Computed properties of HgPt5Pd2 (I4/mmm)

HgPt5Pd2 was derived from MgPt5Pd2 (I4/mmm) by replacing Mg by Hg.

How was it computed?
Structure relaxed by r2SCAN in our DFT code. Relaxed separately: the hybrid HSE06 (our DFT code), LDA+SOC (our DFT code) and the machine-learned potential MACE-MPA-0.

Computing times, on virtual CPUs of a shared AMD EPYC server
Method | k-points | One run
r2SCAN (our DFT code) | 9×9×9 | 80 s on 1 CPU
r2SCAN (VASP) | 9×9×9 | not given
LDA+SOC (our DFT code) | 9×9×9 | 77 s on 2 CPUs
r2SCAN+SOC (our DFT code) | 9×9×9 | 1.7 min on 6 CPUs
HSE06 (our DFT code) | 7×7×7 | 46 s on 8 CPUs
MACE-MPA-0 | n/a | under 1 s on 1 CPU
One run is the wall time to compute the 8-atom cell from scratch, at fixed geometry with those k-points, plus any analysis of its bands, orbitals and charges, which differs between methods.

HSE06 tends to make a metal's bands too wide and its moments too large, so a GGA is often nearer to measurement. The density of states is a broadened average over interpolated bands, and can be 20% or more from the value at the Fermi level itself.

Where are the atoms?
The crystal is tetragonal, I4/mmm (No. 139), with a = 3.973 Å, c = 15.914 Å. Its sites are Hg 2a (0, 0, 0); Pd 4e (0, 0, 0.2522); Pt 2b (0, 0, 1/2), 8g (0, 1/2, 0.1282).

What does the calculation predict?
Property | Method and value
Formation energy (eV/atom) | r2SCAN gives −0.012, HSE06 gives −0.060, LDA+SOC gives −0.018, MACE-MPA-0 gives 0.021
Volume per atom (Å³) | r2SCAN gives 15.70, HSE06 gives 15.58, LDA+SOC gives 15.04, MACE-MPA-0 gives 16.13
Bulk modulus (GPa) | MACE-MPA-0 gives 188
Density of states at E_F (states/eV per atom) | r2SCAN gives 1.23, HSE06 gives 0.74, LDA+SOC gives 1.21

It has no band gap in r2SCAN, and the states at the Fermi level are mainly Pt d and Pd d. It has none in HSE06 either.

What is known of its stability?
At 0 K, MACE-MPA-0 finds no imaginary vibration in a supercell of 32 atoms.